Relaxed structures: CrWCN

Films of CrWCN with (11-20) faces were cut to different thicknesses. Each has the bulk's composition, and bare surfaces. The in-plane lattice was held at the bulk's, and all atoms relaxed.

The (11-20) surface of CrWCN (P3m1), 4.2 Å film, spin-polarized, relaxed in PBEsol:
12
Lattice="5.3852 0 0 0 4.8507 0 0 0 15.8007" pbc="T T F"
C 2.753 2.494 6.606
N 5.347 2.54 6.616
W 1.348 3.957 6.563
Cr 4.04 3.91 6.715
C 2.734 0.015 7.9
N 5.336 0.052 7.9
W 1.342 1.603 7.9
Cr 4.001 1.633 7.9
Cr 4.04 3.91 9.086
C 2.753 2.494 9.195
N 5.347 2.54 9.184
W 1.348 3.957 9.238

The (11-20) surface of CrWCN (P3m1), 5.6 Å film, relaxed in PBEsol:
16
Lattice="5.3852 0 0 0 4.8507 0 0 0 17.2011" pbc="T T F"
C 2.764 2.501 6.605
N 5.334 2.546 6.618
W 1.358 3.949 6.571
Cr 4.033 3.911 6.743
C 2.748 0.008 7.903
N 5.329 0.023 7.894
W 1.336 1.607 7.856
Cr 4.022 1.623 7.885
C 2.748 2.434 9.299
N 5.329 2.448 9.308
W 1.336 4.033 9.345
Cr 4.022 4.048 9.316
Cr 4.033 1.486 10.458
C 2.764 0.076 10.597
N 5.334 0.121 10.583
W 1.358 1.524 10.63

The (11-20) surface of CrWCN (P3m1), 7.0 Å film, relaxed in PBEsol:
20
Lattice="5.3852 0 0 0 4.8507 0 0 0 18.6014" pbc="T T F"
W 1.36 3.95 6.545
C 2.768 2.505 6.612
N 5.336 2.553 6.627
Cr 4.037 3.915 6.728
C 2.751 0.001 7.903
N 5.323 0.022 7.904
W 1.343 1.598 7.859
Cr 4.017 1.614 7.905
C 2.753 2.415 9.301
N 5.328 2.421 9.301
W 1.333 4.047 9.301
Cr 4.03 4.071 9.301
C 2.751 0.001 10.699
N 5.323 0.022 10.697
W 1.343 1.598 10.743
Cr 4.017 1.614 10.696
Cr 4.037 3.915 11.873
C 2.768 2.505 11.99
N 5.336 2.553 11.974
W 1.36 3.95 12.057

The (11-20) surface of CrWCN (P3m1), 8.4 Å film, relaxed in PBEsol:
24
Lattice="5.3852 0 0 0 4.8507 0 0 0 20.0018" pbc="T T F"
C 2.772 2.506 6.607
N 5.339 2.555 6.621
W 1.363 3.954 6.557
Cr 4.041 3.914 6.755
W 1.343 1.602 7.839
C 2.753 0.007 7.916
N 5.327 0.024 7.913
Cr 4.018 1.613 7.903
C 2.753 2.417 9.293
N 5.324 2.418 9.302
W 1.335 4.041 9.309
Cr 4.021 4.053 9.33
W 1.335 1.616 10.693
Cr 4.021 1.627 10.672
C 2.753 4.842 10.708
N 5.324 4.844 10.7
C 2.753 2.432 12.086
N 5.327 2.45 12.089
Cr 4.018 4.038 12.099
W 1.343 4.027 12.162
Cr 4.041 1.489 13.247
C 2.772 0.081 13.395
N 5.339 0.129 13.381
W 1.363 1.529 13.445
